Relaxed structures from a DFT study of B on As's site in As2Se3 (P21/c)

They can include metastable forms and reference structures, such as a clean host or a free molecule. Learned potentials proposed many of the starting structures, and made any amorphous part.

A periodic cell (As23BSe36, charge -2), relaxed in r2SCAN+rVV10 with forces of up to 0.15 eV/Å left:
60
Lattice="0 9.9959 0 0.1042 0 12.0943 12.9675 0 0.0064" pbc="T T T"
As 8.091 6.745 0.13
As 3.713 6.753 0.101
As 12.408 6.773 0.174
Se 0.092 8.84 1.195
Se 4.434 8.791 1.156
Se 8.721 8.794 1.204
Se 1.986 1.999 1.437
Se 6.255 1.987 1.458
Se 10.679 1.962 1.529
Se 2.19 5.877 1.838
Se 6.571 5.866 1.828
Se 10.9 5.906 1.887
As 5.961 7.976 2.837
As 1.638 8.001 2.865
As 10.307 8.029 2.876
As 0.591 3.017 3.114
As 4.838 3.007 3.177
As 9.302 2.922 3.295
Se 8.583 0.823 4.237
Se 4.238 0.879 4.193
Se 0.215 7.046 4.587
Se 4.54 6.987 4.554
Se 8.932 7.029 4.621
Se 2.122 3.831 4.721
Se 12.626 0.865 4.769
Se 6.431 3.762 4.834
Se 10.742 3.691 5.081
B 11.953 2.316 5.805
As 7.047 1.697 5.904
As 2.752 1.756 5.902
As 5.928 8.257 6.149
As 1.6 8.331 6.182
As 10.35 8.274 6.215
Se 2.208 6.193 7.247
Se 6.592 6.189 7.209
Se 10.998 6.196 7.255
Se 4.225 3.015 7.434
Se 8.485 2.869 7.518
Se 12.825 3.041 7.472
Se 4.383 9.112 7.767
Se 0.085 9.102 7.909
Se 8.77 9.066 7.906
As 3.795 6.905 8.874
As 8.177 6.935 8.87
As 12.564 6.947 8.939
As 11.41 2.004 9.187
As 2.78 2.138 9.175
As 7.081 1.916 9.269
Se 2.3 4.268 10.177
Se 6.534 4.045 10.262
Se 10.782 4.085 10.267
Se 6.784 7.944 10.606
Se 2.448 7.982 10.601
Se 11.115 7.964 10.648
Se 4.297 1.208 10.849
Se 8.688 1.152 10.93
Se 12.997 1.27 10.854
As 4.971 3.214 11.951
As 9.344 3.183 12.022
As 0.77 3.279 11.977

A periodic cell (As23BSe36), relaxed in r2SCAN+rVV10 with forces of up to 0.22 eV/Å left:
60
Lattice="0 9.9959 0 0.1042 0 12.0943 12.9675 0 0.0064" pbc="T T T"
As 3.79 6.751 0.141
As 8.119 6.731 0.158
As 12.443 6.773 0.174
Se 0.15 8.838 1.179
Se 4.446 8.802 1.183
Se 8.758 8.791 1.192
Se 1.834 2.019 1.425
Se 6.275 2.012 1.469
Se 10.606 2 1.49
Se 2.27 5.934 1.874
Se 6.6 5.9 1.879
Se 10.933 5.937 1.895
As 6.009 8.021 2.866
As 1.698 8.056 2.874
As 10.323 8.051 2.885
As 0.499 3.093 3.137
As 4.866 3.022 3.193
As 9.213 2.963 3.227
Se 4.25 0.898 4.168
Se 8.592 0.857 4.218
Se 12.718 1.124 4.397
Se 0.274 7.042 4.58
Se 4.613 7.009 4.594
Se 8.935 7.043 4.614
Se 2.124 3.831 4.793
Se 6.416 3.779 4.888
Se 10.63 3.736 5.074
B 11.936 2.438 5.664
As 7.053 1.697 5.901
As 2.74 1.772 5.873
As 1.675 8.241 6.201
As 6.02 8.217 6.203
As 10.348 8.25 6.217
Se 2.344 6.176 7.222
Se 6.687 6.165 7.243
Se 11.015 6.179 7.242
Se 12.761 2.808 7.424
Se 8.466 2.888 7.533
Se 4.143 2.973 7.499
Se 0.175 9.073 7.927
Se 4.512 9.065 7.922
Se 8.824 9.078 7.937
As 3.905 6.944 8.903
As 8.248 6.947 8.918
As 12.57 6.948 8.927
As 11.2 1.941 9.15
As 2.749 1.952 9.226
As 7.039 1.927 9.257
Se 2.118 4.058 10.223
Se 6.484 4.056 10.246
Se 10.722 4.079 10.19
Se 2.501 7.969 10.623
Se 6.83 7.95 10.637
Se 11.144 7.953 10.64
Se 12.829 1.19 10.814
Se 4.299 1.192 10.924
Se 8.632 1.17 10.94
As 0.54 3.231 11.881
As 4.969 3.237 11.977
As 9.279 3.236 11.976

A periodic cell (As23BSe36, charge -1, net moment 1 μB), relaxed in r2SCAN+rVV10:
60
Lattice="0 9.9959 0 0.1042 0 12.0943 12.9675 0 0.0064" pbc="T T T"
As 8.079 6.727 0.139
As 3.735 6.755 0.133
As 12.391 6.778 0.17
Se 0.078 8.847 1.192
Se 4.426 8.795 1.18
Se 8.711 8.779 1.185
Se 1.949 2.006 1.421
Se 6.285 1.967 1.466
Se 10.651 1.972 1.516
Se 2.211 5.925 1.857
Se 6.57 5.873 1.854
Se 10.893 5.911 1.889
As 1.637 8.048 2.863
As 5.977 7.992 2.851
As 10.281 8.031 2.871
As 0.584 3.01 3.165
As 4.87 2.999 3.176
As 9.276 2.959 3.27
Se 8.625 0.841 4.229
Se 4.245 0.899 4.184
Se 12.682 1.045 4.548
Se 0.223 7.042 4.572
Se 4.559 6.986 4.571
Se 8.908 7.024 4.611
Se 2.169 3.838 4.774
Se 6.438 3.762 4.852
Se 10.665 3.749 5.072
B 11.924 2.397 5.732
As 7.085 1.701 5.897
As 2.75 1.789 5.897
As 5.966 8.207 6.179
As 1.606 8.286 6.177
As 10.307 8.274 6.203
Se 2.26 6.208 7.214
Se 6.622 6.15 7.232
Se 10.988 6.213 7.237
Se 12.804 3.016 7.415
Se 8.497 2.885 7.519
Se 4.202 2.996 7.488
Se 0.108 9.106 7.908
Se 4.456 9.056 7.878
Se 8.771 9.053 7.929
As 3.825 6.939 8.894
As 8.194 6.922 8.899
As 12.534 6.978 8.931
As 2.777 2.027 9.212
As 11.38 1.986 9.152
As 7.096 1.917 9.272
Se 2.221 4.137 10.226
Se 10.784 4.079 10.221
Se 6.537 4.04 10.272
Se 6.788 7.942 10.618
Se 2.462 7.995 10.627
Se 11.097 7.981 10.644
Se 12.961 1.209 10.841
Se 8.696 1.145 10.93
Se 4.315 1.183 10.892
As 0.672 3.238 11.924
As 4.993 3.203 11.973
As 9.344 3.193 11.986

A periodic cell (As23BSe36, charge -2), relaxed in r2SCAN+rVV10:
60
Lattice="0 9.9959 0 0.1042 0 12.0943 12.9675 0 0.0064" pbc="T T T"
As 12.233 6.726 0.072
As 3.778 6.714 0.186
As 8.248 6.748 0.164
Se 0.05 8.747 1.191
Se 4.427 8.776 1.196
Se 8.613 8.803 1.313
Se 10.711 1.937 1.464
Se 1.946 2.026 1.493
Se 6.286 1.965 1.467
Se 2.26 5.924 1.911
Se 6.567 5.859 1.866
Se 10.816 5.887 1.935
As 5.998 7.96 2.872
As 10.252 8.008 2.91
As 1.622 8.051 2.885
As 9.282 3.047 3.137
As 4.88 3.011 3.173
As 0.556 3.069 3.194
Se 4.248 0.905 4.188
Se 8.674 0.936 4.171
Se 12.924 0.983 4.246
Se 0.196 7.026 4.601
Se 4.543 6.978 4.608
Se 8.843 6.999 4.643
Se 2.175 3.845 4.823
Se 6.474 3.784 4.822
Se 10.772 3.963 4.833
As 7.092 1.726 5.863
As 2.742 1.788 5.912
As 11.411 1.916 5.958
As 5.962 8.176 6.196
As 10.233 8.274 6.185
As 1.364 8.104 6.422
Se 2.409 6.071 7.232
Se 6.565 6.104 7.241
Se 11.142 6.378 7.307
Se 8.506 2.857 7.512
Se 4.231 2.952 7.487
Se 12.901 3.047 7.582
Se 4.494 9.036 7.947
Se 8.688 9 7.922
Se 12.234 0.099 8.008
As 12.799 7.761 8.465
As 8.206 6.846 8.872
As 3.904 6.905 8.923
As 7.083 1.852 9.241
B 12.169 1.904 9.225
As 2.791 1.961 9.214
Se 10.926 3.441 9.862
Se 6.546 3.993 10.229
Se 2.257 4.081 10.253
Se 6.845 7.824 10.643
Se 2.456 7.874 10.645
Se 0.251 1.185 10.771
Se 10.851 7.836 10.77
Se 8.569 0.974 10.919
Se 4.334 1.143 10.905
As 9.512 3.01 11.773
As 0.687 3.224 11.939
As 5.011 3.189 11.947

A periodic cell (As23BSe36), relaxed in r2SCAN+rVV10:
60
Lattice="0 9.9959 0 0.1042 0 12.0943 12.9675 0 0.0064" pbc="T T T"
As 3.765 6.74 0.132
As 8.125 6.729 0.136
As 12.437 6.766 0.132
Se 0.101 8.854 1.121
Se 4.447 8.786 1.17
Se 8.763 8.794 1.163
Se 1.798 1.963 1.514
Se 6.308 1.971 1.48
Se 10.619 2.028 1.455
Se 2.236 5.934 1.856
Se 6.607 5.897 1.862
Se 10.931 5.921 1.863
As 10.33 8.039 2.85
As 1.647 8.066 2.826
As 6.003 8.014 2.854
As 4.843 2.978 3.169
As 9.164 3.052 3.159
As 0.445 3.007 3.275
Se 4.258 0.878 4.216
Se 8.6 0.924 4.171
Se 12.782 0.927 4.342
Se 0.263 7.029 4.556
Se 4.595 7.01 4.574
Se 8.93 7.018 4.568
Se 6.394 3.792 4.841
Se 2.107 3.783 4.857
Se 10.654 3.834 4.905
As 7.057 1.749 5.895
As 2.757 1.755 5.94
As 11.175 1.764 6.005
As 1.657 8.237 6.186
As 6.011 8.206 6.186
As 10.336 8.214 6.186
Se 6.668 6.148 7.221
Se 2.324 6.173 7.21
Se 11.014 6.163 7.22
Se 8.469 2.934 7.508
Se 4.154 2.982 7.547
Se 12.753 2.849 7.618
Se 0.152 9.075 7.909
Se 4.508 9.056 7.908
Se 8.819 9.055 7.898
As 3.887 6.936 8.887
As 8.24 6.929 8.889
As 12.552 6.952 8.915
As 7.096 1.893 9.243
As 2.76 1.97 9.287
B 11.985 2.675 9.427
Se 10.761 4.078 10.034
Se 6.506 4.02 10.232
Se 2.197 4.072 10.353
Se 6.823 7.925 10.611
Se 2.494 7.972 10.606
Se 11.134 7.965 10.623
Se 12.747 1.376 10.694
Se 8.744 1.16 10.849
Se 4.318 1.154 10.947
As 9.364 3.206 11.895
As 0.582 3.244 12.021
As 5.008 3.201 11.973

A periodic cell (As23BSe36, charge -1, atomic moments summing to 0.5 μB), relaxed in r2SCAN+rVV10:
60
Lattice="0 9.9959 0 0.1042 0 12.0943 12.9675 0 0.0064" pbc="T T T"
As 3.773 6.719 0.161
As 8.042 6.667 0.195
As 12.251 6.78 0.162
Se 0.025 8.82 1.167
Se 4.426 8.772 1.205
Se 8.576 8.742 1.282
Se 10.742 1.863 1.427
Se 6.353 1.988 1.444
Se 2.019 2.051 1.465
Se 2.182 5.927 1.827
Se 6.503 5.845 1.908
Se 10.829 5.904 1.916
As 1.608 8.053 2.825
As 5.944 7.971 2.913
As 10.213 8.012 2.922
As 9.346 2.99 3.126
As 4.937 3.022 3.151
As 0.622 3.087 3.169
Se 4.299 0.932 4.16
Se 8.695 0.896 4.15
Se 0.041 0.977 4.182
Se 0.214 7.051 4.543
Se 4.5 6.968 4.599
Se 8.878 6.959 4.666
Se 6.553 3.778 4.797
Se 2.213 3.881 4.815
Se 10.832 3.878 4.86
As 7.133 1.72 5.853
As 2.809 1.827 5.892
As 11.482 1.815 5.921
As 1.568 8.23 6.151
As 5.928 8.165 6.194
As 10.199 8.311 6.233
Se 6.546 6.093 7.24
Se 2.073 6.229 7.328
Se 4.282 3.03 7.446
Se 11.107 6.414 7.376
Se 8.569 2.812 7.508
Se 12.977 2.896 7.552
Se 4.413 9.035 7.895
Se 8.616 9.014 7.938
Se 12.363 9.895 8.09
As 3.788 6.926 8.891
As 8.124 6.86 8.901
As 12.382 7.657 9.058
B 12.27 1.782 9.197
As 7.084 1.878 9.222
As 2.883 1.988 9.181
Se 10.986 3.296 9.807
Se 6.591 4.03 10.214
Se 2.339 4.105 10.227
Se 0.403 1.16 10.745
Se 6.72 7.826 10.655
Se 2.497 7.966 10.676
Se 8.502 0.97 10.944
Se 4.412 1.167 10.884
Se 10.831 8.081 10.857
As 9.574 2.967 11.734
As 0.753 3.222 11.892
As 5.067 3.208 11.934

A periodic cell (As47BSe72, charge -2), relaxed in r2SCAN+rVV10:
120
Lattice="0.1042 9.9959 12.0943 -0.1042 9.9959 -12.0943 -12.9675 9.9959 -0.0064" pbc="T T T"
Se -2.5 12.068 -10.623
Se -6.509 15.886 -10.236
As -11.43 18.034 -9.129
As -3.873 13.113 -8.882
Se -4.451 10.971 -7.91
Se -0.174 11 -7.84
Se -12.9 17.02 -7.465
Se -8.534 16.995 -7.473
Se -2.285 14.001 -7.29
Se -6.675 13.797 -7.217
As -6.023 11.728 -6.203
As -10.353 21.822 -6.18
As -1.683 11.955 -6.131
As -2.889 8.32 -5.949
As -7.135 18.242 -5.908
As -11.771 18.164 -5.653
Se -6.444 16.196 -4.853
Se -1.993 6.437 -4.789
Se -10.745 16.131 -4.829
Se -2.102 16.186 -4.83
Se -4.602 12.865 -4.576
Se -8.935 12.958 -4.576
Se -0.192 13.091 -4.508
Se -4.469 9.042 -4.239
Se -8.61 19.078 -4.167
Se -0.978 10.144 -4.077
Se -4.27 19.085 -4.147
As -0.373 7.821 -3.582
As -4.91 6.907 -3.224
As -9.195 16.947 -3.191
As -4.879 16.961 -3.182
As -0.517 16.967 -3.179
As -6.045 11.879 -2.861
As -10.364 11.961 -2.858
B -0.939 11.967 -2.885
As -10.295 22.031 -2.896
As -6.012 21.977 -2.864
Se -2.218 13.467 -2.234
Se -2.296 4.13 -1.876
Se -6.601 14.027 -1.887
Se -10.953 14.079 -1.861
Se -10.821 24.148 -1.845
Se -6.289 7.905 -1.468
Se -10.606 17.939 -1.461
Se -6.277 17.966 -1.453
Se -1.926 17.969 -1.451
Se -12.837 21.233 -1.358
Se -2.233 7.98 -1.342
Se -0.162 1.205 -1.182
Se -4.579 10.991 -1.181
Se -8.806 11.173 -1.182
Se -8.741 21.202 -1.214
Se -4.442 21.212 -1.18
As -3.63 13.024 -0.33
As -8.113 13.228 -0.16
As -12.39 23.254 -0.171
As -3.793 3.285 -0.142
As -12.453 13.25 -0.132
As -8.11 23.241 -0.136
As -0.758 6.782 0.014
As -9.199 16.746 0.135
As -4.867 16.735 0.132
As -4.798 6.81 0.152
As -0.519 16.781 0.169
As -9.205 26.759 0.175
Se -12.937 18.788 1.128
Se -8.552 8.811 1.22
Se -8.533 18.805 1.167
Se -4.227 18.788 1.182
Se -12.873 28.821 1.247
Se -4.391 8.854 1.317
Se -2.303 11.928 1.422
Se -6.725 11.994 1.439
Se -11.064 12.022 1.463
Se -11.025 22.043 1.468
Se -6.716 22.015 1.474
Se -10.723 15.928 1.839
Se -6.392 15.908 1.849
Se -2.068 15.897 1.842
Se -2.15 5.939 1.89
Se -10.729 25.933 1.902
As -11.357 18.064 2.784
As -6.986 7.982 2.888
As -2.711 8.059 2.877
As -6.994 18.021 2.86
As -2.673 17.997 2.865
As -3.744 13.005 3.093
As -8.124 13.019 3.161
As -12.451 13.077 3.189
As -8.13 23.04 3.188
As -12.434 23.054 3.177
Se -8.738 10.929 4.197
Se -4.357 10.922 4.166
Se -0.068 10.943 4.189
Se -8.754 20.918 4.168
Se -4.087 7.066 4.644
Se -8.424 17.002 4.553
Se -4.103 16.981 4.568
Se -12.719 17.057 4.559
Se -6.512 13.812 4.792
Se -2.243 13.828 4.832
Se -10.83 13.87 4.805
Se -10.873 23.826 4.866
As -5.89 11.776 5.873
As -1.593 11.782 5.902
As -10.243 21.765 5.906
As -2.654 8.249 6.219
As -6.999 18.196 6.176
As -11.308 18.262 6.16
Se -6.438 16.129 7.23
Se -10.671 16.209 7.219
Se -8.774 13.045 7.46
Se -4.506 12.999 7.495
Se -0.212 13.012 7.507
Se -12.806 19.094 7.906
Se -8.504 19.086 7.897
As -9.107 16.977 8.906
As -1.617 11.996 9.237
Se -6.484 14.096 10.239
Se -10.492 17.999 10.652

A periodic cell (As47BSe72), relaxed in r2SCAN+rVV10:
120
Lattice="0.1042 9.9959 12.0943 -0.1042 9.9959 -12.0943 -12.9675 9.9959 -0.0064" pbc="T T T"
Se -2.52 12.011 -10.587
Se -6.46 15.899 -10.236
As -11.372 18.015 -9.237
As -3.93 13.023 -8.864
Se -4.516 10.897 -7.882
Se -0.241 10.922 -7.759
Se -12.777 17.002 -7.516
Se -8.447 17.007 -7.513
Se -6.695 13.79 -7.206
Se -2.395 13.8 -7.151
As -6.042 11.735 -6.164
As -10.326 21.771 -6.158
As -1.812 11.746 -6.057
As -2.746 8.222 -5.919
As -11.392 18.241 -5.91
As -7.047 18.236 -5.918
Se -2.084 6.178 -4.865
Se -10.725 16.188 -4.87
Se -6.385 16.188 -4.866
Se -2.061 16.217 -4.874
Se -4.613 12.924 -4.575
Se -8.96 12.971 -4.556
Se -8.926 23.002 -4.555
Se -0.322 12.962 -4.472
Se -4.258 9.065 -4.201
Se -12.909 19.084 -4.199
Se -8.56 19.079 -4.197
Se -4.239 19.098 -4.195
As -4.85 6.952 -3.2
As -0.515 6.968 -3.196
As -9.156 16.964 -3.199
As -4.816 16.978 -3.197
As -0.503 16.993 -3.189
As -5.994 11.925 -2.826
As -10.366 11.967 -2.822
As -10.327 21.988 -2.83
As -6.014 21.965 -2.839
B -1.092 12.702 -2.652
Se -2.291 14.098 -2.022
Se -6.592 14.055 -1.857
Se -2.298 4.095 -1.826
Se -10.952 14.081 -1.813
Se -10.897 24.094 -1.783
Se -6.244 7.972 -1.471
Se -1.932 7.966 -1.474
Se -10.565 17.983 -1.483
Se -6.229 17.975 -1.473
Se -1.914 18.006 -1.468
Se -0.326 11.379 -1.401
Se -0.156 1.191 -1.152
Se -8.792 11.187 -1.158
Se -4.362 11.164 -1.219
Se -8.755 21.182 -1.174
Se -4.449 21.187 -1.16
As -3.715 13.198 -0.176
As -3.805 3.247 -0.102
As -12.477 13.233 -0.098
As -8.106 13.237 -0.13
As -12.468 23.249 -0.09
As -8.108 23.223 -0.105
As -4.847 6.749 0.133
As -0.526 6.757 0.124
As -4.837 16.742 0.129
As -9.181 16.751 0.126
As -0.519 16.778 0.134
As -9.171 26.745 0.13
Se -12.853 18.832 1.121
Se -8.521 8.8 1.186
Se -4.2 8.803 1.175
Se -8.51 18.801 1.169
Se -4.188 18.791 1.183
Se -12.839 28.814 1.197
Se -2.35 12.002 1.448
Se -11.106 12.002 1.527
Se -6.709 12.003 1.469
Se -11.097 21.978 1.461
Se -6.72 21.987 1.5
Se -6.359 15.901 1.844
Se -2.026 15.899 1.845
Se -10.689 25.896 1.846
Se -2.023 5.917 1.864
Se -10.702 15.937 1.851
As -2.619 8.039 2.842
As -6.95 18.017 2.846
As -11.287 18.069 2.818
As -6.944 8.022 2.851
As -2.625 18.005 2.858
As -8.116 13.014 3.192
As -3.779 13.026 3.174
As -12.484 23.002 3.212
As -8.145 22.999 3.209
As -12.502 13.013 3.264
Se -8.716 10.911 4.214
Se -4.375 10.913 4.185
Se -0.101 10.891 4.218
Se -8.746 20.887 4.21
Se -4.014 7.035 4.579
Se -12.679 17.043 4.553
Se -8.362 17.005 4.566
Se -4.037 16.989 4.573
Se -10.879 13.812 4.873
Se -6.534 13.802 4.851
Se -2.233 13.807 4.865
Se -10.901 23.788 4.867
As -5.89 11.758 5.912
As -1.606 11.756 5.939
As -10.252 21.743 5.934
As -2.618 8.271 6.175
As -11.275 18.25 6.166
As -6.962 18.228 6.172
Se -10.637 16.194 7.218
Se -6.322 16.174 7.224
Se -4.508 12.991 7.528
Se -0.206 12.985 7.538
Se -12.775 19.107 7.896
Se -8.466 19.082 7.896
As -9.064 16.966 8.89
As -1.613 11.973 9.266
Se -6.499 14.083 10.264
Se -10.456 17.986 10.622

A periodic cell (As23BSe36, charge -2), relaxed in r2SCAN+rVV10:
60
Lattice="0 9.9959 0 0.1042 0 12.0943 12.9675 0 0.0064" pbc="T T T"
As 8.065 6.731 0.121
As 3.739 6.782 0.127
As 12.342 6.784 0.075
Se 0.035 8.844 1.115
Se 4.395 8.809 1.219
Se 8.709 8.768 1.196
Se 1.847 1.935 1.519
Se 6.389 1.931 1.496
Se 10.727 2.051 1.463
Se 10.846 5.818 1.788
Se 2.185 5.927 1.812
Se 6.531 5.882 1.837
As 1.577 8.046 2.799
As 10.253 7.908 2.851
As 5.967 7.985 2.869
As 9.252 3.191 3.057
As 5.001 2.936 3.238
As 0.42 2.954 3.268
Se 12.768 0.836 4.284
Se 4.326 0.856 4.267
Se 0.218 6.981 4.531
Se 8.962 0.657 4.59
Se 8.842 6.905 4.553
Se 4.577 6.96 4.594
Se 2.113 3.745 4.831
Se 6.625 3.673 4.847
Se 10.723 3.817 4.786
As 11.031 1.595 5.882
As 7.247 1.618 5.993
As 2.759 1.746 5.954
As 10.222 8.225 6.126
As 1.567 8.263 6.146
As 6.04 8.15 6.179
Se 2.258 6.205 7.196
Se 6.654 6.089 7.251
Se 10.836 6.087 7.279
Se 4.178 2.978 7.536
Se 8.574 2.933 7.568
Se 12.866 2.898 7.573
Se 8.726 9.008 7.849
Se 12.951 9.069 7.787
Se 4.52 9.041 7.877
As 8.242 6.864 8.914
As 12.405 6.916 8.87
As 3.838 6.951 8.861
As 7.21 1.941 9.331
As 2.752 2.009 9.288
B 12.167 2.752 9.356
Se 10.989 4.185 10.037
Se 6.536 4.054 10.3
Se 2.297 4.102 10.405
Se 12.85 1.4 10.65
Se 6.795 7.941 10.602
Se 2.467 7.997 10.589
Se 11.047 7.994 10.594
Se 4.345 1.134 10.925
Se 8.876 1.217 10.887
As 9.577 3.276 11.918
As 5.045 3.141 12.007
As 0.628 3.22 12.033

A periodic cell (As23BSe36, charge -2), relaxed in r2SCAN+rVV10:
60
Lattice="0 9.9959 0 0.1042 0 12.0943 12.9675 0 0.0064" pbc="T T T"
As 0.723 3.202 0.022
As 3.632 6.743 0.083
As 12.303 6.742 0.12
As 8.019 6.765 0.113
Se 4.307 8.779 1.167
Se 8.653 8.805 1.185
Se 12.962 8.794 1.166
Se 1.988 1.852 1.525
Se 6.322 1.939 1.453
Se 10.708 1.916 1.49
Se 2.118 5.831 1.798
Se 6.489 5.86 1.801
Se 10.774 5.885 1.835
As 1.517 7.932 2.848
As 5.872 7.966 2.813
As 10.219 7.992 2.855
As 0.617 2.951 3.19
As 4.878 2.975 3.16
As 9.324 2.951 3.241
Se 4.312 0.866 4.222
Se 8.625 0.855 4.215
Se 0.117 6.909 4.541
Se 4.477 6.961 4.541
Se 8.848 6.96 4.591
Se 0.126 0.689 4.689
Se 2.222 3.808 4.724
Se 6.469 3.792 4.8
Se 10.882 3.648 4.928
As 2.825 1.745 5.945
As 7.087 1.756 5.902
As 11.446 1.593 6.149
As 1.509 8.245 6.125
As 10.292 8.174 6.172
As 5.814 8.275 6.151
Se 6.51 6.21 7.206
Se 2.054 6.081 7.293
Se 10.91 6.124 7.253
Se 4.309 3.04 7.458
Se 8.519 2.958 7.487
Se 12.839 2.99 7.689
Se 4.207 9.065 7.738
Se 8.75 9.039 7.857
Se 12.983 9.022 7.868
As 3.654 6.793 8.87
As 8.1 6.944 8.856
As 12.485 6.876 8.939
As 2.847 2.152 9.191
As 7.18 1.936 9.251
B 12.114 2.679 9.52
Se 10.88 4.064 10.144
Se 2.359 4.263 10.244
Se 6.605 4.036 10.286
Se 2.352 7.955 10.592
Se 6.721 7.968 10.589
Se 11.04 7.968 10.619
Se 12.909 1.371 10.723
Se 8.863 1.133 10.805
Se 4.363 1.188 10.837
As 9.468 3.132 11.951
As 5.029 3.18 11.958

A periodic cell (As23BSe36, charge -2), relaxed in r2SCAN+rVV10:
60
Lattice="0 9.9959 0 0.1042 0 12.0943 12.9675 0 0.0064" pbc="T T T"
As 0.735 3.2 0.016
As 3.619 6.755 0.088
As 8.004 6.785 0.102
As 12.302 6.753 0.116
Se 4.29 8.801 1.162
Se 8.642 8.815 1.191
Se 12.957 8.794 1.178
Se 6.35 1.955 1.438
Se 1.999 1.853 1.527
Se 10.728 1.917 1.483
Se 2.103 5.836 1.805
Se 6.487 5.883 1.798
Se 10.768 5.894 1.828
As 5.855 7.988 2.805
As 1.512 7.937 2.862
As 10.213 8 2.855
As 4.9 2.988 3.148
As 0.643 2.955 3.205
As 9.337 2.958 3.225
Se 4.346 0.886 4.231
Se 8.643 0.87 4.213
Se 0.108 6.908 4.547
Se 4.474 6.979 4.536
Se 8.828 6.982 4.591
Se 0.147 0.728 4.662
Se 2.254 3.819 4.723
Se 6.49 3.807 4.789
Se 10.886 3.665 4.918
As 7.101 1.775 5.899
As 2.864 1.756 5.957
As 11.456 1.616 6.136
As 1.509 8.246 6.133
As 5.783 8.317 6.148
As 10.282 8.183 6.172
Se 6.476 6.245 7.204
Se 2.043 6.082 7.3
Se 10.892 6.13 7.251
Se 8.532 2.975 7.486
Se 4.335 3.063 7.465
Se 12.862 2.996 7.676
Se 4.151 9.1 7.705
Se 12.979 9.037 7.872
Se 8.74 9.056 7.856
As 3.636 6.786 8.883
As 12.473 6.892 8.929
As 8.069 6.965 8.851
As 7.201 1.945 9.248
As 2.876 2.171 9.195
B 12.14 2.68 9.508
Se 10.908 4.064 10.137
Se 6.629 4.047 10.285
Se 2.386 4.279 10.27
Se 2.337 7.958 10.598
Se 6.691 7.987 10.589
Se 11.035 7.98 10.616
Se 12.938 1.372 10.707
Se 8.878 1.129 10.798
Se 4.39 1.196 10.828
As 9.49 3.128 11.942
As 5.051 3.189 11.95

A periodic cell (As23BSe36), relaxed in r2SCAN+rVV10:
60
Lattice="0 9.9959 0 0.1042 0 12.0943 12.9675 0 0.0064" pbc="T T T"
As 3.764 6.74 0.135
As 8.124 6.768 0.112
As 12.454 6.767 0.13
Se 0.112 8.848 1.144
Se 8.783 8.848 1.096
Se 4.431 8.799 1.16
Se 6.263 1.937 1.483
Se 10.626 2.007 1.546
Se 1.805 1.942 1.561
Se 6.619 5.93 1.836
Se 2.241 5.942 1.864
Se 10.921 5.946 1.853
As 5.999 8.037 2.834
As 1.645 8.07 2.848
As 10.333 8.079 2.814
As 4.751 2.974 3.138
As 9.092 3.049 3.148
As 0.438 2.979 3.314
Se 8.425 0.921 4.094
Se 4.199 0.884 4.232
Se 12.781 0.921 4.426
Se 8.941 7.042 4.539
Se 0.248 7.011 4.555
Se 4.601 7.015 4.554
Se 6.274 3.818 4.822
Se 2.102 3.795 4.886
Se 10.572 3.792 4.908
As 6.937 1.751 5.832
As 11.023 1.697 6.006
As 2.731 1.777 5.987
As 1.644 8.22 6.185
As 6 8.21 6.175
As 10.386 8.179 6.161
Se 10.989 6.119 7.229
Se 2.333 6.162 7.214
Se 6.692 6.167 7.217
Se 8.437 2.984 7.356
Se 4.168 2.976 7.585
Se 12.351 2.606 7.834
Se 8.823 9.068 7.825
Se 0.143 9.046 7.91
Se 4.498 9.05 7.896
As 3.884 6.934 8.893
As 12.561 6.913 8.901
As 8.246 6.975 8.891
As 7.394 1.857 9.204
As 2.723 1.996 9.296
B 11.448 2.434 9.662
Se 6.713 3.921 10.248
Se 9.616 1.336 10.298
Se 2.191 4.091 10.368
Se 10.958 4.279 10.383
Se 2.483 7.967 10.609
Se 6.831 7.992 10.602
Se 11.176 7.973 10.607
Se 4.319 1.151 10.898
Se 12.754 1.381 10.853
As 5.076 3.167 11.909
As 9.456 3.184 11.938
As 0.607 3.274 12.06

A periodic cell (As23BSe36), relaxed in HSE06:
60
Lattice="0 9.9959 0 0.1042 0 12.0943 12.9675 0 0.0064" pbc="T T T"
As 3.767 6.747 0.143
As 8.122 6.74 0.145
As 12.425 6.774 0.135
Se 0.093 8.835 1.131
Se 4.441 8.783 1.174
Se 8.75 8.791 1.171
Se 1.776 1.986 1.523
Se 6.28 1.997 1.486
Se 10.61 2.053 1.468
Se 6.594 5.927 1.846
Se 2.225 5.968 1.843
Se 10.923 5.951 1.853
As 5.999 8.024 2.844
As 1.645 8.079 2.819
As 10.32 8.051 2.838
As 4.852 2.993 3.183
As 9.175 3.056 3.177
As 0.45 3.022 3.284
Se 4.26 0.913 4.224
Se 8.598 0.951 4.178
Se 12.8 0.956 4.349
Se 4.614 7.029 4.568
Se 8.947 7.045 4.564
Se 0.282 7.063 4.552
Se 6.399 3.789 4.843
Se 2.109 3.781 4.855
Se 10.668 3.822 4.907
As 2.752 1.761 5.931
As 7.056 1.754 5.882
As 11.205 1.772 6.004
As 1.662 8.231 6.192
As 6.01 8.2 6.189
As 10.338 8.215 6.187
Se 2.319 6.18 7.212
Se 6.664 6.155 7.219
Se 11.005 6.176 7.221
Se 8.446 2.914 7.501
Se 12.742 2.845 7.623
Se 4.136 2.947 7.554
Se 0.15 9.048 7.897
Se 4.498 9.025 7.891
Se 8.813 9.015 7.889
As 3.882 6.929 8.878
As 8.226 6.915 8.884
As 12.548 6.945 8.903
As 7.119 1.887 9.256
As 2.756 1.954 9.29
B 11.982 2.655 9.439
Se 10.78 4.052 10.051
Se 6.516 3.992 10.238
Se 2.191 4.035 10.356
Se 2.511 7.941 10.606
Se 6.841 7.907 10.61
Se 11.146 7.948 10.611
Se 12.755 1.372 10.702
Se 8.741 1.149 10.865
Se 4.328 1.161 10.929
As 9.373 3.188 11.886
As 0.578 3.236 12.009
As 5.01 3.192 11.958
